Crystal record: TaNbTe2 (P-62m)

This crystal was modelled from NbS (P-6m2) by replacing S by Te, then replacing 50% of the Nb by Ta in an ordered pattern.

How was it computed?
Structure relaxed by r2SCAN in our DFT code. Relaxed separately: the hybrid HSE06 (our DFT code) and PBEsol (our DFT code).

Computing times, on virtual CPUs of a shared Intel Xeon server
Method | k-points | One run
r2SCAN (our DFT code) | 6×6×4 | 2.3 min on 1 CPU
PBEsol (our DFT code) | 6×6×4 | 87 s on 1 CPU
OFR2 (VASP) | 6×6×4 | not given
r2SCAN+SOC (our DFT code) | 6×6×4 | 7 min on 8 CPUs
HSE06 (our DFT code) | 6×6×4 | 3.7 min on 8 CPUs
HSE12 (our DFT code) | 6×6×4 | 4.8 min on 8 CPUs
One run is the wall time to compute the 12-atom cell from scratch, at fixed geometry with those k-points, plus any analysis of its bands, orbitals and charges, which differs between methods.

HSE06 tends to make a metal's bands too wide and its moments too large, so a GGA is often nearer to measurement. The density of states is a broadened average over interpolated bands, and can be 20% or more from the value at the Fermi level itself.

What does the calculation predict?
Property | Method and value
Formation energy (eV/atom) | r2SCAN gives −0.010, HSE06 gives −0.071, PBEsol gives −0.038
Volume per atom (Å³) | r2SCAN gives 21.53, HSE06 gives 21.03, PBEsol gives 20.92
Bulk modulus (GPa) | HSE06 gives 142, PBEsol gives 137
Density of states within 0.4 eV of E_F (states/eV per atom) | r2SCAN gives 0.66, HSE06 gives 0.55, PBEsol gives 0.70

It has no band gap in r2SCAN, and the states at the Fermi level are mainly Nb d and Ta d. It has none in HSE06 or HSE12 either.

What is known of its stability?
At 0 K, r2SCAN finds no imaginary vibration at the zone centre, though the machine-learned potential MACE-MPA-0 finds a vibration that is very soft or unstable. Its r2SCAN energy of mixing from NbTe and TaTe in the P-6m2 structure is −5 meV/atom.

Where are the atoms?
data_TaNbTe2
_symmetry_space_group_name_H-M 'P-62m'
_symmetry_Int_Tables_number 189
_cell_length_a 6.363
_cell_length_b 6.363
_cell_length_c 7.368
_cell_angle_alpha 90
_cell_angle_beta 90
_cell_angle_gamma 120
loop_
_atom_site_label
_atom_site_fract_x
_atom_site_fract_y
_atom_site_fract_z
Te1 0 0.6667 0.2494
Ta1 0.3333 0.6667 0
Nb1 0.3333 0.6667 0.5
Nb2 0 0 0
Ta2 0 0 0.5